Relaxed structures: PdTeSe

The amount of I in PdTeSe was varied, by putting it in place of one Te atom in cells of 27, 18 and 12 atoms. In each cell the atoms and the lattice relaxed.

I substituting for Te in PdTeSe (P3m1), 11.1% I, relaxed in PBEsol (VASP):
{"group": "R3m", "cell": {"a": 11.731, "c": 14.645}, "sites": [["I", "3a", 0, 0, 0.7626], ["Pd", "9b", 0.11, 0.555, 0.3293], ["Pd", "9b", 0.1106, 0.2212, 0.3293], ["Pd", "9b", 0.1111, 0.2222, 0.9963], ["Se", "9b", 0.2195, 0.4391, 0.582], ["Se", "9b", 0.2205, 0.441, 0.2424], ["Se", "9b", 0.2221, 0.4441, 0.911], ["Te", "3a", 0, 0, 0.0925], ["Te", "3a", 0, 0, 0.4261], ["Te", "18c", 0.0014, 0.3341, 0.0914]]}

I substituting for Te in PdTeSe (P3m1), 16.7% I, relaxed in PBEsol (VASP):
{"group": "P31m", "cell": {"a": 6.779, "c": 9.778}, "sites": [["I", "1a", 0, 0, 0.358], ["Pd", "3c", 0, 0.6649, 0.5087], ["Pd", "3c", 0, 0.6677, 0.0036], ["Se", "3c", 0, 0.3386, 0.6352], ["Se", "3c", 0, 0.341, 0.1286], ["Te", "1a", 0, 0, 0.8594], ["Te", "2b", "1/3", "2/3", 0.3648], ["Te", "2b", "1/3", "2/3", 0.8623]]}

I substituting for Te in PdTeSe (P3m1), 25% I, relaxed in PBEsol (VASP):
12
Lattice="-3.9131 -0.0366 4.9034 3.9131 -0.0366 4.9034 -3.9131 6.788 -0.05" pbc="T T T"
Te -1.977 3.322 3.51
I -3.913 6.71 3.461
Pd 0 2.239 4.905
Pd -5.876 5.608 4.945
Pd -1.95 5.608 4.945
Pd -3.913 2.227 4.964
Se 0 4.469 6.071
Se -1.92 1.176 6.215
Se 1.92 1.176 6.215
Se -3.913 4.492 6.208
Te -1.936 3.285 8.414
Te -3.913 6.692 8.444
